Crystal record: In4Ga2AlN7 (C2)

In4Ga2AlN7 was built from In4Ga2AlSb7 (C2; itself made from InSb by substitution) by replacing Sb by N.

Method
We optimised the atoms and lattice with plane-wave r2SCAN in VASP, keeping the symmetry. We then ran the hybrid HSE06 (VASP) on the result. For comparison we relaxed it with PBEsol (VASP) and the machine-learned potential SevenNet-l3i5.

Computing times, on virtual CPUs of a shared AMD EPYC server
Method | k-points | One run
r2SCAN (VASP) | 6×6×3 | 3.8 min on 6 CPUs
PBEsol (VASP) | 6×6×3 | 4.2 min on 2 CPUs
rMS-RPBEl (VASP) | 6×6×3 | 10 min on 2 CPUs
r2SCANh (VASP) | 3×3×2 | 8.5 min on 8 CPUs
HSE06 (VASP) | 3×3×2 | 7.9 min on 8 CPUs
SevenNet-l3i5 | n/a | under 1 s on 1 CPU
One run is the wall time to compute the 14-atom cell from scratch, at fixed geometry with those k-points, plus any analysis of its bands, orbitals and charges, which differs between methods.

Structure
data_In4Ga2AlN7
_symmetry_space_group_name_H-M 'C2'
_symmetry_Int_Tables_number 5
_cell_length_a 10.717
_cell_length_b 4.763
_cell_length_c 7.471
_cell_angle_alpha 90
_cell_angle_beta 97.58
_cell_angle_gamma 90
loop_
_atom_site_label
_atom_site_fract_x
_atom_site_fract_y
_atom_site_fract_z
Al1 0 0.2859 0.5
Ga1 0.0672 0.7873 0.2204
In1 0.2873 0.2865 0.3627
In2 0.3615 0.7852 0.0711
N1 0.0581 0.0458 0.6975
N2 0.205 0.0124 0.1508
N3 0.3751 0.0241 0.5802
N4 0 0.5813 0

Al has 4 N at 1.91 Å; In has 4 N at 2.15 to 2.17 Å; Ga has 4 N at 1.95 to 1.98 Å.

Properties
Property | Method and value
Band gap (eV) | r2SCAN gives 0.91, HSE06 gives 1.62, PBEsol gives 0.53
Formation energy (eV/atom) | r2SCAN gives −0.462, PBEsol gives −0.373, SevenNet-l3i5 gives −0.283
Volume per atom (Å³) | r2SCAN gives 13.50, PBEsol gives 13.42, SevenNet-l3i5 gives 13.91
Harmonic-mean electron mass (m_e) | r2SCAN gives 0.105, PBEsol gives 0.073
Harmonic-mean hole mass (m_e) | r2SCAN gives 0.29, PBEsol gives 0.22

In r2SCAN the gap is direct; the valence edge is mainly N p; the conduction edge is mainly N s and In s.